Relaxed structures: Hg5ZnSeTe5

One point defect at a time was put into Hg5ZnSeTe5: Hg vacancy (site 2 of 5); Zn-on-Hg antisite (site 3 of 5); Zn interstitial. The perfect cell has 36 atoms. Its lattice was held, and the atoms relaxed.

Hg5ZnSeTe5 (P1), relaxed in r2SCAN:
36
Lattice="-2.0907 4.5517 8.8546 -7.816 2.2758 -8.8489 -9.9067 -6.8275 0.0057" pbc="T T T"
Hg -11.441 0 -7.314
Te -6.873 2.276 -6.227
Hg -15.155 -2.276 -5.892
Se -10.482 0.001 -4.774
Hg -9.032 -2.274 -4.377
Hg -9.032 2.278 -4.377
Te -14.14 -2.276 -3.251
Te -4.233 0 -3.257
Hg -12.49 -4.551 -2.976
Hg -12.49 0 -2.976
Te -7.622 -2.277 -1.866
Te -17.528 -0.001 -1.86
Te -7.622 2.275 -1.866
Zn -16.118 -2.277 -1.474
Zn -6.212 -0.001 -1.48
Te -11.419 -4.553 -0.364
Te -11.419 -0.001 -0.364
Te -11.419 4.551 -0.364
Hg -9.774 -2.277 -0.062
Hg -19.68 -0.001 -0.057
Hg -9.774 2.275 -0.062
Te -15.17 -2.276 1.031
Te -5.263 0 1.026
Te -15.17 2.276 1.031
Hg -13.532 0 1.54
Hg -3.625 2.276 1.535
Te -8.963 -2.276 2.627
Te -8.963 2.276 2.627
Hg -7.339 0 2.957
Hg -7.339 4.552 2.957
Se -12.573 0.001 4.081
Se -2.666 2.277 4.075
Hg -11.122 -2.274 4.478
Te -6.324 0 5.598
Hg -4.674 2.276 5.873
Zn -8.302 -0.001 7.375

Hg5ZnSeTe5 (P1), relaxed in PBEsol:
36
Lattice="-2.072 4.5158 8.7779 -7.7309 2.2579 -8.7686 -9.803 -6.7737 0.0093" pbc="T T T"
Hg -11.322 0 -7.244
Te -6.794 2.258 -6.172
Hg -14.992 -2.258 -5.831
Se -10.365 0.002 -4.73
Hg -8.931 -2.256 -4.34
Hg -8.931 2.26 -4.34
Te -13.988 -2.258 -3.215
Te -4.185 0 -3.225
Hg -12.355 -4.515 -2.95
Hg -12.355 0 -2.95
Te -7.545 -2.259 -1.849
Te -17.348 -0.001 -1.84
Te -7.545 2.257 -1.849
Zn -15.955 -2.259 -1.454
Zn -6.152 -0.001 -1.463
Te -11.302 -4.517 -0.355
Te -11.302 -0.001 -0.355
Te -11.302 4.515 -0.355
Hg -9.679 -2.259 -0.058
Hg -9.679 2.257 -0.058
Hg -19.482 -0.001 -0.049
Te -15.01 -2.258 1.032
Te -5.207 0 1.023
Te -15.01 2.258 1.032
Hg -13.394 0 1.534
Hg -3.591 2.258 1.525
Te -8.866 -2.258 2.606
Te -8.866 2.258 2.606
Hg -7.261 0 2.938
Hg -7.261 4.516 2.938
Se -12.437 0.002 4.048
Se -2.634 2.259 4.039
Hg -11.003 -2.256 4.438
Te -6.257 0 5.553
Hg -4.624 2.258 5.819
Zn -8.224 -0.001 7.315

Hg5ZnSeTe5 (P1), relaxed in r2SCAN+rVV10:
36
Lattice="-2.0785 4.5212 8.7949 -7.7586 2.2606 -8.7865 -9.8371 -6.7819 0.0084" pbc="T T T"
Hg -11.356 0 -7.263
Te -6.831 2.261 -6.177
Hg -15.049 -2.261 -5.852
Se -10.41 0.002 -4.738
Hg -8.98 -2.258 -4.338
Hg -8.98 2.263 -4.338
Te -14.038 -2.26 -3.227
Te -4.201 0 -3.236
Hg -12.402 -4.521 -2.949
Hg -12.402 0 -2.949
Te -7.562 -2.261 -1.857
Te -7.562 2.26 -1.857
Te -17.399 -0.001 -1.849
Zn -16.003 -2.261 -1.461
Zn -6.166 -0.001 -1.47
Te -11.334 -4.523 -0.356
Te -11.334 -0.002 -0.356
Te -11.334 4.52 -0.356
Hg -9.695 -2.262 -0.061
Hg -19.532 -0.002 -0.053
Hg -9.695 2.259 -0.061
Te -15.063 -2.261 1.028
Te -5.226 0 1.02
Te -15.063 2.261 1.028
Hg -13.435 0 1.532
Hg -3.598 2.261 1.524
Te -8.909 -2.261 2.618
Te -8.909 2.261 2.618
Hg -7.29 0 2.935
Hg -7.29 4.521 2.935
Se -2.651 2.263 4.048
Se -12.488 0.002 4.057
Hg -11.059 -2.258 4.457
Te -6.28 0 5.559
Hg -4.643 2.261 5.838
Zn -8.245 -0.001 7.325

A neutral Hg vacancy (site 2 of 5) in Hg5ZnSeTe5 (P1), 36-atom cell, relaxed in r2SCAN:
35
Lattice="-2.0907 4.5517 8.8546 -7.816 2.2758 -8.8489 -9.9067 -6.8275 0.0057" pbc="T T T"
Te -13.311 -2.276 -7.683
Hg -11.545 -0.13 -7.386
Te -16.575 -4.256 -6.156
Se -10.518 -0.014 -4.798
Hg -8.933 2.158 -4.55
Hg -9.049 -2.272 -4.36
Te -14.275 -2.277 -3.476
Te -4.237 -0.008 -3.277
Hg -12.593 -4.454 -2.983
Hg -12.577 -0.127 -2.954
Te -17.556 0.007 -1.862
Te -7.636 2.274 -1.896
Te -7.647 -2.286 -1.833
Zn -16.067 -2.262 -1.517
Zn -6.221 0.004 -1.464
Te -11.424 -4.55 -0.381
Te -11.421 -0.033 -0.346
Te -11.408 4.576 -0.335
Hg -9.77 2.268 -0.067
Hg -9.738 -2.285 0.112
Hg -19.615 0.006 0.095
Te -15.171 -2.276 1.019
Te -5.268 0.003 1.049
Hg -13.634 0.136 1.469
Hg -3.598 2.281 1.581
Te -8.939 2.263 2.64
Te -8.748 -2.563 2.707
Hg -7.43 4.665 2.896
Hg -7.402 -0.119 2.988
Se -12.608 0.014 4.058
Se -2.586 2.284 4.07
Hg -10.997 -2.139 4.317
Te -6.289 0.007 5.633
Hg -4.591 2.3 5.839
Zn -8.26 -0.022 7.457

A neutral Hg vacancy (site 2 of 5) in Hg5ZnSeTe5 (P1), 36-atom cell, relaxed in PBEsol:
35
Lattice="-2.072 4.5158 8.7779 -7.7309 2.2579 -8.7686 -9.803 -6.7737 0.0093" pbc="T T T"
Te -13.208 -2.26 -7.564
Hg -11.426 -0.134 -7.282
Te -16.361 -4.17 -6.098
Se -10.375 0 -4.753
Hg -8.818 2.198 -4.491
Hg -8.941 -2.255 -4.329
Te -14.139 -2.258 -3.498
Te -4.189 0.004 -3.249
Hg -12.429 -4.404 -2.994
Hg -12.417 -0.129 -2.957
Te -7.563 2.26 -1.873
Te -7.574 -2.272 -1.813
Te -17.382 0.006 -1.833
Zn -15.896 -2.239 -1.517
Zn -6.163 0.001 -1.45
Te -11.314 -4.507 -0.388
Te -11.321 -0.04 -0.342
Te -11.303 4.54 -0.316
Hg -9.689 2.243 -0.059
Hg -9.645 -2.265 0.123
Hg -19.432 0.013 0.108
Te -15.015 -2.248 1.004
Te -5.217 -0.006 1.045
Hg -13.496 0.138 1.49
Hg -3.582 2.265 1.545
Te -8.831 2.247 2.615
Te -8.618 -2.593 2.687
Hg -7.346 4.644 2.878
Hg -7.326 -0.127 2.967
Se -12.442 -0.004 4.017
Se -2.58 2.266 4.026
Hg -10.869 -2.191 4.3
Te -6.237 -0.005 5.596
Hg -4.563 2.272 5.8
Zn -8.187 -0.021 7.421

A neutral Zn-on-Hg antisite (site 3 of 5) in Hg5ZnSeTe5 (P1), 36-atom cell, relaxed in r2SCAN:
36
Lattice="-2.0907 4.5517 8.8546 -7.816 2.2758 -8.8489 -9.9067 -6.8275 0.0057" pbc="T T T"
Hg -11.451 -0.033 -7.277
Te -6.88 2.276 -6.226
Hg -15.104 -2.308 -5.916
Se -10.494 0.003 -4.722
Hg -9.02 -2.277 -4.414
Hg -9.026 2.287 -4.347
Te -4.242 0.001 -3.257
Te -14.146 -2.281 -3.247
Hg -12.47 -4.556 -3.053
Hg -12.504 -0.005 -2.91
Te -7.648 -2.292 -1.854
Te -17.551 0.008 -1.892
Te -7.635 2.283 -1.819
Zn -6.228 -0.011 -1.476
Zn -16.115 -2.249 -1.449
Te -11.421 -4.552 -0.418
Te -11.429 4.553 -0.349
Te -11.546 -0.003 -0.237
Hg -9.822 -2.246 -0.057
Hg -19.681 0.003 -0.059
Hg -9.83 2.241 -0.045
Te -15.075 -2.147 1.046
Te -5.252 -0.01 1.028
Te -15.073 2.153 1.055
Hg -3.635 2.302 1.486
Zn -13.532 0.003 1.586
Te -8.92 -2.297 2.61
Te -8.925 2.295 2.624
Hg -7.289 4.581 2.928
Hg -7.328 0.001 2.968
Se -12.613 0.004 3.912
Se -2.677 2.274 4.053
Hg -11.128 -2.276 4.4
Te -6.324 0.006 5.614
Hg -4.666 2.287 5.877
Zn -8.297 -0.017 7.405

A neutral Zn-on-Hg antisite (site 3 of 5) in Hg5ZnSeTe5 (P1), 36-atom cell, relaxed in PBEsol:
36
Lattice="-2.072 4.5158 8.7779 -7.7309 2.2579 -8.7686 -9.803 -6.7737 0.0093" pbc="T T T"
Hg -11.331 -0.033 -7.212
Te -6.8 2.258 -6.172
Hg -14.945 -2.287 -5.853
Se -10.378 0.003 -4.682
Hg -8.923 -2.261 -4.373
Hg -8.925 2.267 -4.316
Te -13.994 -2.263 -3.211
Te -4.192 0.001 -3.225
Hg -12.337 -4.519 -3.021
Hg -12.37 -0.003 -2.889
Te -17.369 0.007 -1.87
Te -7.572 -2.273 -1.839
Te -7.559 2.264 -1.806
Zn -6.168 -0.01 -1.461
Zn -15.952 -2.235 -1.428
Te -11.306 -4.516 -0.405
Te -11.312 4.516 -0.342
Te -11.423 -0.003 -0.237
Hg -9.724 -2.231 -0.052
Hg -19.484 0.003 -0.053
Hg -9.73 2.225 -0.039
Te -14.918 -2.132 1.046
Te -5.195 -0.009 1.024
Te -14.916 2.138 1.054
Hg -3.601 2.285 1.483
Zn -13.389 0.002 1.576
Te -8.826 -2.278 2.59
Te -8.83 2.277 2.604
Hg -7.251 0 2.944
Hg -7.213 4.544 2.911
Se -12.473 0.003 3.893
Se -2.644 2.257 4.017
Hg -11.008 -2.255 4.37
Te -6.26 0.006 5.567
Hg -4.617 2.266 5.821
Zn -8.219 -0.015 7.346

A neutral Zn interstitial in Hg5ZnSeTe5 (P1), 36-atom cell, relaxed in r2SCAN:
37
Lattice="-2.0907 4.5517 8.8546 -7.816 2.2758 -8.8489 -9.9067 -6.8275 0.0057" pbc="T T T"
Hg -11.354 -0.059 -7.211
Te -6.958 2.184 -6.187
Hg -15.18 -2.446 -6.006
Se -10.498 -0.052 -4.681
Hg -9.084 -2.301 -4.218
Hg -9.032 2.181 -4.242
Zn -15.619 -0.06 -3.743
Te -4.3 -0.039 -3.253
Te -14.183 -2.309 -3.214
Hg -12.481 -4.684 -2.9
Hg -12.387 -0.046 -2.783
Te -7.578 -2.332 -1.782
Te -17.537 -0.068 -1.77
Te -7.616 2.198 -1.767
Zn -16.116 -2.376 -1.368
Zn -6.202 -0.05 -1.421
Te -11.448 4.417 -0.364
Te -11.46 -4.572 -0.288
Te -11.422 -0.033 -0.176
Hg -9.804 -2.309 -0.123
Hg -9.929 6.74 -0.012
Hg -9.721 2.225 0.063
Te -5.181 -0.088 1.024
Te -15.161 -2.333 1.109
Te -15.11 2.241 1.085
Hg -3.657 2.222 1.623
Hg -13.585 -0.059 1.686
Te -8.989 -2.339 2.705
Hg -7.323 0.03 2.807
Te -9.019 2.235 2.76
Hg -7.383 4.502 2.933
Se -2.68 2.146 4.125
Se -12.571 -0.018 4.176
Hg -11.281 -2.358 4.534
Te -6.366 -0.092 5.617
Hg -4.692 2.304 5.878
Zn -8.287 -0.051 7.479

A neutral Zn interstitial in Hg5ZnSeTe5 (P1), 36-atom cell, relaxed in PBEsol:
37
Lattice="-2.072 4.5158 8.7779 -7.7309 2.2579 -8.7686 -9.803 -6.7737 0.0093" pbc="T T T"
Hg -11.298 -0.06 -7.154
Te -6.848 2.175 -6.098
Hg -15.003 -2.394 -5.912
Se -10.385 -0.05 -4.656
Hg -8.977 -2.28 -4.205
Hg -8.947 2.172 -4.222
Zn -15.455 -0.058 -3.676
Te -14.01 -2.31 -3.185
Te -4.235 -0.048 -3.218
Hg -12.342 -4.648 -2.883
Hg -12.27 -0.058 -2.784
Te -7.498 -2.311 -1.789
Te -7.541 2.188 -1.769
Te -17.414 -0.065 -1.71
Zn -15.968 -2.34 -1.377
Zn -6.138 -0.045 -1.409
Te -11.342 -4.544 -0.283
Te -11.351 4.364 -0.332
Te -11.297 -0.046 -0.199
Hg -9.686 -2.312 -0.102
Hg -9.625 2.195 0.054
Hg -9.877 6.668 0.066
Te -5.148 -0.066 1.034
Te -15.004 -2.312 1.08
Te -14.966 2.203 1.065
Hg -13.426 -0.072 1.648
Hg -3.612 2.217 1.616
Te -8.903 -2.319 2.666
Te -8.91 2.219 2.726
Hg -7.255 0.008 2.84
Hg -7.281 4.459 2.923
Se -12.432 -0.02 4.125
Se -2.617 2.168 4.088
Hg -11.121 -2.309 4.528
Te -6.277 -0.072 5.579
Hg -4.62 2.281 5.832
Zn -8.228 -0.06 7.393

A neutral Zn interstitial in Hg5ZnSeTe5 (P1), 36-atom cell, relaxed in r2SCAN+rVV10:
37
Lattice="-2.0785 4.5212 8.7949 -7.7586 2.2606 -8.7865 -9.8371 -6.7819 0.0084" pbc="T T T"
Hg -11.244 -0.063 -7.151
Te -6.934 2.166 -6.14
Hg -15.09 -2.433 -5.975
Se -10.436 -0.045 -4.627
Hg -9.04 -2.274 -4.162
Hg -8.978 2.167 -4.183
Zn -15.503 -0.059 -3.735
Te -4.278 -0.028 -3.257
Te -14.073 -2.31 -3.206
Hg -12.387 -4.662 -2.87
Hg -12.324 -0.049 -2.741
Te -7.505 -2.317 -1.773
Te -17.405 -0.068 -1.747
Te -7.551 2.183 -1.744
Zn -15.988 -2.36 -1.365
Zn -6.145 -0.048 -1.414
Te -11.363 4.38 -0.368
Te -11.382 -4.537 -0.276
Te -11.348 -0.032 -0.158
Hg -9.727 -2.289 -0.142
Hg -9.861 6.696 -0.022
Hg -9.641 2.203 0.076
Te -5.129 -0.096 1.015
Te -15.047 -2.314 1.099
Te -15.002 2.237 1.082
Hg -3.635 2.207 1.63
Hg -13.498 -0.047 1.699
Te -8.952 -2.327 2.672
Hg -7.273 0.017 2.769
Te -8.968 2.209 2.762
Hg -7.347 4.469 2.879
Se -2.658 2.135 4.11
Se -12.474 -0.017 4.162
Hg -11.198 -2.343 4.533
Te -6.314 -0.078 5.563
Hg -4.675 2.305 5.835
Zn -8.216 -0.057 7.421
